Li2LaBiSe3S (Pm)

This crystal was modelled from Li2LaBiSe4 (P2/m) by replacing 25% of the Se by S in an ordered pattern.

Structure relaxed by r2SCAN in our DFT code. Also run on that structure: the hybrid HSE06 (our DFT code). Relaxed separately: PBEsol (our DFT code).

Computing times, on virtual CPUs of a shared AMD EPYC server
Method | k-points | One run
r2SCAN (our DFT code) | 4×7×4 | 66 s on 1 CPU
PBEsol (our DFT code) | 4×7×4 | 50 s on 1 CPU
rSCAN (GPAW) | 4×7×4 | not given
HSE06 (our DFT code) | 3×4×2 | 55 s on 1 CPU
One run is the wall time to compute the 8-atom cell from scratch, at fixed geometry with those k-points, plus any analysis of its bands, orbitals and charges, which differs between methods.

Spin-orbit coupling is left out of the properties listed below, though the crystal holds Bi. The formation energy's elemental references include the S8 molecule.

Property | r2SCAN | HSE06 | PBEsol
Band gap (eV) | 1.95 | 2.22 | 1.53
Formation energy (eV/atom) | −1.421 | n/a | −1.246
Volume per atom (Å³) | 24.68 | n/a | 23.53
Mean static permittivity | 46.0 | n/a | 36.2
Bulk modulus (GPa) | n/a | n/a | 39
Harmonic-mean electron mass (m_e) | 0.373 | n/a | 0.354

In r2SCAN the gap is indirect; the valence edge is mainly Se p.

At 0 K, r2SCAN finds no imaginary vibration at the zone centre. Its r2SCAN energy of mixing from Li2LaBiSe4 and Li2LaBiS4 in the P2/m structure is −6 meV/atom.

data_Li2LaBiSe3S
_symmetry_space_group_name_H-M 'Pm'
_symmetry_Int_Tables_number 6
_cell_length_a 6.986
_cell_length_b 4.163
_cell_length_c 7.291
_cell_angle_alpha 90
_cell_angle_beta 111.36
_cell_angle_gamma 90
loop_
_atom_site_label
_atom_site_fract_x
_atom_site_fract_y
_atom_site_fract_z
Li1 0.0107 0 0.9485
Li2 0.0047 0.5 0.5184
S1 0.2491 0 0.7568
Se1 0.7573 0 0.2775
Se2 0.2281 0.5 0.2495
Se3 0.7622 0.5 0.7571
La1 0.4931 0.5 0.9993
Bi1 0.4949 0 0.4929